Crystal record: Ca2VTaO6 (P4/mmm)

This crystal was derived from Sr2VNbO6 (P4/mmm; itself made from SrVO3 by substitution) by replacing Nb by Ta, then replacing Sr by Ca.

Method
VASP relaxed the cell in PBE, with PBE PAW potentials (O, Ca_sv, V_sv, Ta_pv), a 520 eV cutoff, Gaussian smearing of 0.1 eV. That geometry also served for r2SCAN (VASP). A copy was also relaxed with the machine-learned potential PET-OMat-S.

Computing times, on virtual CPUs of a shared server
Method | k-points | One run
PBE (VASP) | 5×5×8 | 2.3 min on 4 CPUs
r2SCAN (VASP) | 5×5×8 | 3.9 min on 6 CPUs
PET-OMat-S | n/a | under 1 s on 1 CPU
One run is the wall time to compute the 10-atom cell from scratch, at fixed geometry with those k-points, plus any analysis of its bands, orbitals and charges, which differs between methods.

A machine-learned potential finds that this structure, once disturbed, distorts and gains at least 105 meV per atom. The density of states is a broadened average over interpolated bands, and can be 20% or more from the value at the Fermi level itself. PBE often misses the gap of magnetic compounds like this one. The spins were started parallel, and another order may lie lower.

Structure
The crystal is tetragonal (P4/mmm). Its primitive cell in POSCAR format:
Ca2VTaO6
1.0
-5.5818 0 0
0 -5.5818 0
0 0 3.9441
O V Ca Ta
6 1 2 1
Direct
0.2493 0.7507 0.5
0 0 0
0.7507 0.7507 0.5
0.7507 0.2493 0.5
0.5 0.5 0
0.2493 0.2493 0.5
0.5 0.5 0.5
0 0.5 0
0.5 0 0
0 0 0.5

Properties
Property | Method and value
Formation energy (eV/atom) | PBE gives −2.807
Spin moment per atom (μB) | PBE gives 0.19, r2SCAN gives 0.20
Volume per atom (Å³) | PBE gives 12.29, PET-OMat-S gives 12.55
Bulk modulus (GPa) | PET-OMat-S gives 164
Density of states within 0.4 eV of E_F (states/eV per atom) | PBE gives 0.24, r2SCAN gives 0.16

It has no band gap in PBE, and the states at the Fermi level are mainly V d.

Stability
At 0 K, PET-OMat-S finds it unstable, with imaginary vibration at the zone centre (down to 196i cm⁻¹).